Monoclinic Cu2CoRhAl7 from first principles

Cu2CoRhAl7 was derived from Fe2Co2Al7 (C2/m) by replacing Fe by Cu, then replacing 50% of the Co by Rh in an ordered pattern.

Method
r2SCAN: meta-GGA DFT (VASP), gave the structure
PET-OMat-S: machine-learned potential, relaxed for itself

Computing times, on virtual CPUs of a shared Intel Xeon server
Method | k-points | One run
r2SCAN (VASP) | 8×8×5 | not given
r2SCAN (GPAW) | 8×8×5 | 5.8 min on 8 CPUs
MS-PBEl (VASP) | 8×8×5 | not given
PET-OMat-S | n/a | under 1 s on 1 CPU
One run is the wall time to compute the 11-atom cell from scratch, at fixed geometry with those k-points, plus any analysis of its bands, orbitals and charges, which differs between methods.

The properties listed below are for a state with no moment on Co. The density of states is a broadened average over interpolated bands, and can be 20% or more from the value at the Fermi level itself.

Structure
The crystal is monoclinic (C2). Its primitive cell in fractional coordinates:
a, b, c = 4.86, 4.86, 6.683 Å; α, β, γ = 97.61°, 97.61°, 102.72°
Al 0.9937 0.0063 0.5
Al 0.1717 0.1696 0.9166
Al 0.8304 0.8283 0.0834
Al 0.9281 0.5343 0.7007
Al 0.0924 0.4902 0.3055
Al 0.4657 0.0719 0.2993
Al 0.5098 0.9076 0.6945
Cu 0.3938 0.3873 0.6389
Cu 0.6127 0.6062 0.3611
Rh 0.7075 0.2925 0
Co 0.294 0.706 0

Properties
Formation energy (eV/atom): r2SCAN gives −0.398, PET-OMat-S gives −0.382
Volume per atom (Å³): r2SCAN gives 13.68, PET-OMat-S gives 14.13
Bulk modulus (GPa): PET-OMat-S gives 115
Density of states within 0.4 eV of E_F (states/eV per atom): r2SCAN gives 0.29

It has no band gap in r2SCAN.

Stability
At 0 K, PET-OMat-S finds no imaginary vibration in a supercell of 44 atoms. Its r2SCAN energy of mixing from Cu2Co2Al7 and Cu2Rh2Al7 in the C2/m structure is +5 meV/atom.